Magnetic moments of Ca2GdAu14Sb (P3m1)

The starting structure is that of Ca3Au14Bi (P3m1), with the Ca on one of its sites replaced by Gd, and Bi replaced by Sb.

Method
VASP relaxed the atoms and the lattice in PBE+U, with PBE PAW potentials (Ca_pv, Sb, Gd, Au), a 520 eV cutoff, Gaussian smearing of 0.1 eV, U = 6 eV on Gd f and 6×6×2 k-points along the computed cell's own vectors. The spins are collinear and spin–orbit coupling is left out, so no moment has an orbital part. An atom's moment is the part within a sphere round it, so the atoms' moments needn't add up to the cell's.

Computing times, on virtual CPUs of a shared server
Method | k-points | Work | Runs | Total CPU time
PBE+U (VASP) | 6×6×2 | 1 cell of 18 atoms, relaxed | 4 | 2.4 h
A total includes any relaxation, mostly from another method's geometry, and further runs for band edges, spin states, other properties or references, whose cells and meshes can differ.

The PBE+U formation energy is against the pure elements, each relaxed by the same method, and has no fitted corrections. In a test on known compounds, such values lay typically 0.05 eV per atom from measured enthalpies, and over 0.18 in one case of ten. It doesn't show whether the crystal is stable against other compounds.

Structure
The crystal is trigonal, P3m1 (No. 156), with a = 5.557 Å, c = 13.865 Å. These and the sites are of the conventional cell, and the computed one has 18 atoms.

Element | Site | Position | Spin moment in PBE+U (μB)
Ca | 1c | 2/3, 1/3, 0.6680 | 0.01
Ca | 1b | 1/3, 2/3, 0.9947 | 0.00
Sb | 1b | 1/3, 2/3, 0.2490 | −0.01
Gd | 1a | 0, 0, 0.3426 | 6.92
Au | 1a | 0, 0, 0.5752 | 0.00
Au | 1c | 2/3, 1/3, 0.9189 | 0.00
Au | 3d | 0.3340, 0.1670, 0.1215 | 0.00
Au | 3d | 0.5004, 0.0009, 0.4629 | 0.01
Au | 3d | 0.1661, 0.3323, 0.7910 | 0.01
Au | 1c | 2/3, 1/3, 0.2929 | 0.00
Au | 1b | 1/3, 2/3, 0.6269 | 0.01
Au | 1a | 0, 0, 0.9553 | 0.00

Results
Net spin moment of the 18-atom cell: PBE+U gives 7.43 μB
Formation energy: PBE+U gives −0.419 eV/atom
Volume: PBE+U gives 20.60 Å³ per atom

In PBE+U the state given has parallel spins, and no gap or one of under 0.1 eV. Its spins started with sizes of 7 μB on Gd. The crystal was relaxed from a start with parallel spins. No other order was tried, so the true one is left open. The relaxation kept the symmetry of the atoms and their starting spins. Any distortions of under 0.02 Å were then averaged out.